Relaxed structures: TaNO

In TaNO, a fraction x of the Ta atoms was replaced by Nb. Every composition used one cell of 12 atoms with 4 of these sites, and the atoms and the lattice relaxed.

TaNO (C2/m), relaxed in LDA (SIESTA):
{"group": "C2/m", "cell": {"a": 12.967, "b": 3.83, "c": 6.651, "beta": 107.7}, "sites": [["N", "4i", 0.0541, 0.5, 0.8624], ["N", "4i", 0.2411, 0, 0.8529], ["O", "4i", 0.1357, 0, 0.2087], ["O", "4i", 0.1414, 0.5, 0.5053], ["Ta", "4i", 0.1026, 0.5, 0.2045], ["Ta", "4i", 0.1894, 0.5, 0.8041]]}

Ta3NbN4O4 (Cm), relaxed in LDA (SIESTA):
{"group": "Cm", "cell": {"a": 12.964, "b": 3.834, "c": 6.658, "beta": 107.65}, "sites": [["N", "2a", 0.0548, 0.5, 0.8633], ["N", "2a", 0.2402, 0, 0.8546], ["N", "2a", 0.2591, 0.5, 0.148], ["N", "2a", 0.4462, 0, 0.1384], ["Nb", "2a", 0.399, 0, 0.7948], ["O", "2a", 0.1352, 0, 0.2083], ["O", "2a", 0.1412, 0.5, 0.5054], ["O", "2a", 0.3583, 0, 0.4939], ["O", "2a", 0.3618, 0.5, 0.7912], ["Ta", "2a", 0.1027, 0.5, 0.2045], ["Ta", "2a", 0.191, 0.5, 0.8033], ["Ta", "2a", 0.3104, 0, 0.1945]]}

TaNb3N4O4 (Cm), relaxed in r2SCAN (VASP):
{"group": "Cm", "cell": {"a": 13.06, "b": 3.854, "c": 6.763, "beta": 107.79}, "sites": [["N", "2a", 0.053, 0.5, 0.8617], ["N", "2a", 0.2407, 0, 0.8529], ["N", "2a", 0.2585, 0.5, 0.1456], ["N", "2a", 0.4466, 0, 0.1385], ["Nb", "2a", 0.1032, 0.5, 0.2135], ["Nb", "2a", 0.3132, 0, 0.1923], ["Nb", "2a", 0.3983, 0, 0.7866], ["O", "2a", 0.1339, 0, 0.2101], ["O", "2a", 0.1404, 0.5, 0.5079], ["O", "2a", 0.359, 0, 0.4922], ["O", "2a", 0.3639, 0.5, 0.7904], ["Ta", "2a", 0.1892, 0.5, 0.8082]]}

TaNb3N4O4 (Cm), relaxed in LDA (SIESTA):
{"group": "Cm", "cell": {"a": 12.973, "b": 3.837, "c": 6.68, "beta": 107.74}, "sites": [["N", "2a", 0.0542, 0.5, 0.8619], ["N", "2a", 0.2399, 0, 0.853], ["N", "2a", 0.2589, 0.5, 0.1451], ["N", "2a", 0.4462, 0, 0.1374], ["Nb", "2a", 0.1033, 0.5, 0.2067], ["Nb", "2a", 0.3112, 0, 0.1945], ["Nb", "2a", 0.3986, 0, 0.794], ["O", "2a", 0.1354, 0, 0.2084], ["O", "2a", 0.1416, 0.5, 0.5068], ["O", "2a", 0.3575, 0, 0.4943], ["O", "2a", 0.3625, 0.5, 0.7928], ["Ta", "2a", 0.1908, 0.5, 0.8052]]}

NbNO (C2/m), relaxed in r2SCAN (VASP):
{"group": "C2/m", "cell": {"a": 13.064, "b": 3.851, "c": 6.776, "beta": 107.85}, "sites": [["N", "4i", 0.0529, 0.5, 0.8611], ["N", "4i", 0.2417, 0, 0.8536], ["Nb", "4i", 0.1041, 0.5, 0.2159], ["Nb", "4i", 0.1862, 0.5, 0.8093], ["O", "4i", 0.1335, 0, 0.2094], ["O", "4i", 0.1413, 0.5, 0.5084]]}

NbNO (C2/m), relaxed in LDA (SIESTA):
{"group": "C2/m", "cell": {"a": 12.99, "b": 3.836, "c": 6.697, "beta": 107.88}, "sites": [["N", "4i", 0.0534, 0.5, 0.862], ["N", "4i", 0.2411, 0, 0.854], ["Nb", "4i", 0.1038, 0.5, 0.2082], ["Nb", "4i", 0.1882, 0.5, 0.8066], ["O", "4i", 0.1351, 0, 0.207], ["O", "4i", 0.1426, 0.5, 0.5063]]}
